Relaxed structures: YLuAl2O6

Biaxial strain was applied to YLuAl2O6 in the (10-10) plane. Positive strain is tensile. The atoms and the rest of the lattice relaxed, so that the only stress is the imposed one.

YLuAl2O6 (P-3m1), -2% biaxial strain in the (10-10) plane, relaxed in r2SCAN (VASP):
{"group": "C2/m", "cell": {"a": 6.039, "b": 3.346, "c": 11.208, "beta": 90.05}, "sites": [["Al", "4i", 0.1626, 0.5, 0.2484], ["Lu", "2a", 0, 0, 0], ["O", "4i", 0.0041, 0, 0.7517], ["O", "4i", 0.1706, 0.5, 0.0892], ["O", "4i", 0.1709, 0.5, 0.4077], ["Y", "2c", 0, 0, 0.5]]}

YLuAl2O6 (P-3m1), -2% biaxial strain in the (10-10) plane, relaxed in PBEsol (VASP):
{"group": "C2/m", "cell": {"a": 6.025, "b": 3.338, "c": 11.197, "beta": 90.05}, "sites": [["Al", "4i", 0.1633, 0.5, 0.2485], ["Lu", "2a", 0, 0, 0], ["O", "4i", 0.0044, 0, 0.7515], ["O", "4i", 0.1706, 0.5, 0.0886], ["O", "4i", 0.1709, 0.5, 0.4086], ["Y", "2c", 0, 0, 0.5]]}

YLuAl2O6 (P-3m1), -1% biaxial strain in the (10-10) plane, relaxed in r2SCAN (VASP):
{"group": "C2/m", "cell": {"a": 5.975, "b": 3.38, "c": 11.322, "beta": 90.02}, "sites": [["Al", "4i", 0.1646, 0.5, 0.2484], ["Lu", "2a", 0, 0, 0], ["O", "4i", 0.0023, 0, 0.7517], ["O", "4i", 0.1686, 0.5, 0.0897], ["O", "4i", 0.1687, 0.5, 0.4073], ["Y", "2c", 0, 0, 0.5]]}

YLuAl2O6 (P-3m1), -1% biaxial strain in the (10-10) plane, relaxed in PBEsol (VASP):
{"group": "C2/m", "cell": {"a": 5.962, "b": 3.373, "c": 11.311, "beta": 90.02}, "sites": [["Al", "4i", 0.1651, 0.5, 0.2485], ["Lu", "2a", 0, 0, 0], ["O", "4i", 0.0023, 0, 0.7515], ["O", "4i", 0.1686, 0.5, 0.0891], ["O", "4i", 0.1688, 0.5, 0.4082], ["Y", "2c", 0, 0, 0.5]]}

YLuAl2O6 (P-3m1), +1% biaxial strain in the (10-10) plane, relaxed in r2SCAN (VASP):
{"group": "C2/m", "cell": {"a": 5.853, "b": 3.448, "c": 11.551, "beta": 90.02}, "sites": [["Al", "4i", 0.1681, 0.5, 0.7516], ["Lu", "2a", 0, 0, 0], ["O", "4i", 0.0022, 0, 0.7516], ["O", "4i", 0.1646, 0.5, 0.5936], ["O", "4i", 0.1647, 0.5, 0.9094], ["Y", "2c", 0, 0, 0.5]]}

YLuAl2O6 (P-3m1), +1% biaxial strain in the (10-10) plane, relaxed in PBEsol (VASP):
{"group": "C2/m", "cell": {"a": 5.841, "b": 3.441, "c": 11.54, "beta": 90.02}, "sites": [["Al", "4i", 0.1681, 0.5, 0.7514], ["Lu", "2a", 0, 0, 0], ["O", "4i", 0.0024, 0, 0.7514], ["O", "4i", 0.1646, 0.5, 0.5927], ["O", "4i", 0.1647, 0.5, 0.9101], ["Y", "2c", 0, 0, 0.5]]}

YLuAl2O6 (P-3m1), +2% biaxial strain in the (10-10) plane, relaxed in r2SCAN (VASP):
{"group": "C2/m", "cell": {"a": 5.795, "b": 3.482, "c": 11.665, "beta": 90.04}, "sites": [["Al", "4i", 0.1694, 0.5, 0.7516], ["Lu", "2a", 0, 0, 0], ["O", "4i", 0.0044, 0, 0.7516], ["O", "4i", 0.1625, 0.5, 0.594], ["O", "4i", 0.1627, 0.5, 0.909], ["Y", "2c", 0, 0, 0.5]]}

YLuAl2O6 (P-3m1), +2% biaxial strain in the (10-10) plane, relaxed in PBEsol (VASP):
{"group": "C2/m", "cell": {"a": 5.783, "b": 3.475, "c": 11.654, "beta": 90.04}, "sites": [["Al", "4i", 0.1693, 0.5, 0.7514], ["Lu", "2a", 0, 0, 0], ["O", "4i", 0.0049, 0, 0.7514], ["O", "4i", 0.1625, 0.5, 0.5931], ["O", "4i", 0.1628, 0.5, 0.9097], ["Y", "2c", 0, 0, 0.5]]}

YLuAl2O6 (P-3m1), +2% biaxial strain in the (10-10) plane, other dimensions held, relaxed in r2SCAN (VASP):
{"group": "C2/m", "cell": {"a": 5.913, "b": 3.482, "c": 11.665, "beta": 90.0}, "sites": [["Al", "4i", 0.1685, 0.5, 0.2484], ["Lu", "2a", 0, 0, 0], ["O", "4i", 0.0021, 0, 0.2483], ["O", "4i", 0.1648, 0.5, 0.4064], ["O", "4i", 0.165, 0.5, 0.0906], ["Y", "2c", 0, 0, 0.5]]}

YLuAl2O6 (P-3m1), +2% biaxial strain in the (10-10) plane, other dimensions held, relaxed in PBEsol (VASP):
{"group": "C2/m", "cell": {"a": 5.9, "b": 3.475, "c": 11.654, "beta": 90.0}, "sites": [["Al", "4i", 0.1683, 0.5, 0.2485], ["Lu", "2a", 0, 0, 0], ["O", "4i", 0.0023, 0, 0.2485], ["O", "4i", 0.1648, 0.5, 0.4073], ["O", "4i", 0.165, 0.5, 0.0899], ["Y", "2c", 0, 0, 0.5]]}
